Magnetic moments of Sr2YCo3O8 (I4/mcm)

The starting structure is that of Ba2YMn3O8 (P4/mmm), with Mn replaced by Co, and Ba replaced by Sr.

Method
VASP relaxed the atoms and the lattice in PBE+U, with PBE PAW potentials (O, Co, Sr_sv, Y_sv), a 520 eV cutoff, Gaussian smearing of 0.05 eV, U = 3.32 eV on Co d and 4×4×4 k-points along the computed cell's own vectors. r2SCAN was run once at that geometry, with no U, from the same starting spins. The spins are collinear and spin–orbit coupling is left out, so no moment has an orbital part. An atom's moment is the part within a sphere round it, so the atoms' moments needn't add up to the cell's. In a test, such moments on V to Ni lay typically 0.2 to 0.4 μB from measured ordered moments. In a test, a search of spin orders like the one below ended with antiparallel spins for three in four known antiferromagnets, and with parallel ones for seven in eight ferromagnets.

Computing times, on virtual CPUs of a shared Intel Xeon server
Method | k-points | Work | Runs | Total CPU time
PBE+U (VASP) | 4×4×4 | 1 cell of 28 atoms, relaxed | 59 | 89 h
r2SCAN (VASP) | 4×4×4 | 1 cell of 28 atoms, fixed geometry | 1 | 3.6 h
A total includes any relaxation, mostly from another method's geometry, and further runs for band edges, spin states, other properties or references, whose cells and meshes can differ.

The PBE+U formation energy is against the pure elements, each relaxed by the same method but with no U on Co. It includes the fitted corrections of Wang et al. (2021) that the Materials Project uses: −0.687 eV for each O and −1.638 eV for each Co. In a test on known compounds, such values lay typically 0.05 eV per atom from measured enthalpies, and over 0.18 in one case of ten. It doesn't show whether the crystal is stable against other compounds.

Structure
The crystal is tetragonal (I4/mcm). Its 28-atom cell in POSCAR format:
Sr2YCo3O8
1.0
-3.8605 -3.8605 0
-3.8605 3.8605 0
-3.8605 0 -11.5957
O Co Sr Y
16 6 4 2
Direct
0.739 0.2384 0.0006
0.7611 0.7384 0.0006
0.5905 0.0899 0.8197
0.9095 0.4089 0.1816
0.9397 0.9388 0.6215
0.9395 0.4388 0.6215
0.0604 0.06 0.3797
0.0606 0.56 0.3797
0.2611 0.7604 0.0006
0.239 0.2604 0.0006
0.0905 0.5899 0.8197
0.4095 0.9089 0.1816
0.4395 0.4391 0.6215
0.4397 0.9391 0.6215
0.5606 0.5597 0.3797
0.5604 0.0597 0.3797
0.5 0.9994 0.0006
0.6674 0.1668 0.6659
0.8326 0.332 0.3353
0 0.4994 0.0006
0.1674 0.6668 0.6659
0.3326 0.832 0.3353
0.0798 0.0792 0.841
0.4202 0.4196 0.1602
0.5798 0.5792 0.841
0.9202 0.9196 0.1602
0.25 0.2494 0.5006
0.75 0.7494 0.5006

Spin moments in μB, in the same order of atoms:
PBE+U: 0.11 −0.11 −0.22 0.22 0.00 0.00 0.00 0.00 0.11 −0.11 0.22 −0.22 0.00 0.00 0.00 0.00 2.87 −2.84 2.84 −2.87 2.84 −2.84 0.00 0.00 0.00 0.00 0.00 0.00
r2SCAN: 0.14 −0.14 −0.25 0.25 0.00 0.00 0.00 0.00 0.14 −0.14 0.25 −0.25 0.00 0.00 0.00 0.00 2.80 −2.73 2.73 −2.80 2.73 −2.73 0.00 0.00 0.00 0.00 0.00 0.00

Results
Property | Method and value
Net spin moment of the 28-atom cell | PBE+U gives 0.00 μB, r2SCAN gives 0.00 μB
Formation energy | PBE+U gives −2.355 eV/atom
Volume | PBE+U gives 12.34 Å³ per atom

In PBE+U the state given has antiparallel spins that cancel, and a gap at the computed k-points. Its spins started with sizes of 4 μB on Co. The cell was doubled to hold this order. The crystal was first relaxed from a start with parallel spins, and two other patterns of signs were then tried at that geometry. The lower lay 94 meV per atom of Co below the first state, so it was relaxed in its turn and was taken further. The first had parallel spins, with a net moment of 19.72 μB for this cell. An order that wasn't tried may lie lower. While the symmetry was kept, the lowest of these states had partly filled d levels and no gap. So it was relaxed again with no symmetry, which lets the d orbitals fill otherwise. That lowered it by 31 meV per atom, and gave the structure and values here. The orders weren't compared again. Any distortions of under 0.02 Å were then averaged out. The crystal started in the space group P4/mmm and ended in I4/mcm. That change may belong to this one state at 0 K, and need not be seen in a sample.